SrCrGeO5 (C2/c)

The starting structure is that of CaTiSiO5 (C2/c), with Ti replaced by Cr, Si replaced by Ge, and Ca replaced by Sr.

Method
VASP relaxed the atoms and the lattice in PBE+U, with PBE PAW potentials (O, Cr_pv, Ge_d, Sr_sv), a 520 eV cutoff, Gaussian smearing of 0.05 eV, U = 3.7 eV on Cr d and 5×5×4 k-points along the computed cell's own vectors. r2SCAN was run once at that geometry, with no U, from the same starting spins. Its potential for Cr has the 3p shell in the core. The spins are collinear and spin–orbit coupling is left out, so no moment has an orbital part. An atom's moment is the part within a sphere round it, so the atoms' moments needn't add up to the cell's. In a test, such moments on V to Ni lay typically 0.2 to 0.4 μB from measured ordered moments. In a test, a search of spin orders like the one below ended with antiparallel spins for three in four known antiferromagnets, and with parallel ones for seven in eight ferromagnets.

Computing times, on virtual CPUs of a shared Intel Xeon server
Method | k-points | Work | Runs | Total CPU time
PBE+U (VASP) | 5×5×4 | 1 cell of 16 atoms, relaxed | 4 | 1.8 h
r2SCAN (VASP) | 5×5×4 | 1 cell of 16 atoms, fixed geometry | 1 | 50 min
A total includes any relaxation, mostly from another method's geometry, and further runs for band edges, spin states, other properties or references, whose cells and meshes can differ.

The PBE+U formation energy is against the pure elements, each relaxed by the same method but with no U on Cr. It includes the fitted corrections of Wang et al. (2021) that the Materials Project uses: −0.687 eV for each O and −1.999 eV for each Cr. In a test on known compounds, such values lay typically 0.05 eV per atom from measured enthalpies, and over 0.18 in one case of ten. It doesn't show whether the crystal is stable against other compounds.

Structure
The crystal is monoclinic, C2/c (No. 15), with a = 6.845 Å, b = 9.149 Å, c = 7.160 Å, β = 113.5°. These and the sites are of the conventional cell, and the computed one has 16 atoms.

Element | Site | Position | Spin moment in PBE+U (μB) | Spin moment in r2SCAN (μB)
O | 4e | 0, 0.5481, 1/4 | −0.35 | −0.27
O | 8f | 0.1940, 0.0667, 0.4172 | −0.02 | 0.00
O | 8f | 0.1001, 0.2956, 0.0993 | −0.01 | 0.00
Cr | 4b | 0, 1/2, 0 | 2.40 | 2.21
Ge | 4e | 0, 0.1896, 1/4 | 0.01 | 0.01
Sr | 4e | 0, 0.1674, 3/4 | 0.00 | 0.00

Results
Property | Method and value
Net spin moment of the 16-atom cell | PBE+U gives 4.00 μB, r2SCAN gives 4.00 μB
Formation energy | PBE+U gives −2.461 eV/atom
Volume | PBE+U gives 12.85 Å³ per atom

In PBE+U the state given has antiparallel spins that don't cancel, and a gap at the computed k-points. Its spins started with sizes of 4 μB on Cr. The crystal was first relaxed from a start with parallel spins, and one other pattern of signs was then tried at that geometry. The first state is the one given. The other had antiparallel spins that cancel, and lay 82 meV per atom of Cr above it. An order that wasn't tried may lie lower. The relaxation kept the symmetry of the atoms and their starting spins. Any distortions of under 0.02 Å were then averaged out.